Computed properties of SnPb4HgSe6 (C2)

SnPb4HgSe6 was built from Sn5HgSe6 (C2/m) by replacing 80% of the Sn by Pb in an ordered pattern.

How was it computed?
Structure relaxed by r2SCAN in the program VASP. Also run on that structure: the hybrid HSE06 (VASP). Relaxed separately: PBEsol (VASP).

Computing times, on virtual CPUs of a shared Intel Xeon server
Method | k-points | One run
r2SCAN (VASP) | 6×6×5 | not given
r2SCAN (GPAW) | 6×6×5 | 16 min on 8 CPUs
PBEsol (VASP) | 6×6×5 | not given
HSE06 (VASP) | 6×6×6 | not given
One run is the wall time to compute the 12-atom cell from scratch, at fixed geometry with those k-points, plus any analysis of its bands, orbitals and charges, which differs between methods. HSE06 (VASP) takes its exact exchange from every second k-point along each axis.

A machine-learned potential finds that this structure, once disturbed, distorts and gains at least 7 meV per atom. Spin-orbit coupling is left out of the properties listed below, though the crystal holds Hg and Pb.

What does the calculation predict?
Band gap (eV): r2SCAN gives 0.15, HSE06 gives 0.45, PBEsol gives 0.00
Formation energy (eV/atom): r2SCAN gives −0.526, PBEsol gives −0.434
Volume per atom (Å³): r2SCAN gives 28.33, PBEsol gives 27.18

What is known of its stability?
At 0 K, the machine-learned potential PET-MAD-S 1.6 finds it unstable, with imaginary vibration at the zone centre (down to 32i cm⁻¹).

Where are the atoms?
The crystal is monoclinic (C2). Its primitive cell in POSCAR format:
SnPb4HgSe6
1.0
3.7357 -6.443 -0.0162
3.7357 6.443 -0.0162
-2.5159 0 7.0722
Se Pb Sn Hg
6 4 1 1
Direct
0.2438 0.2293 0.7407
0.7707 0.7562 0.2593
0.9298 0.6026 0.76
0.0843 0.4 0.2422
0.3974 0.0702 0.24
0.6 0.9157 0.7578
0.5 0.5 0.5
0.6658 0.3342 0
0.3309 0.6691 0
0.8291 0.1709 0.5
0.1598 0.8402 0.5
0.9884 0.0116 0

Sn has 6 Se at 2.84 to 3.23 Å; Hg has 6 Se at 2.81 to 3.05 Å; Pb has 6 Se at 2.97 to 3.20 Å.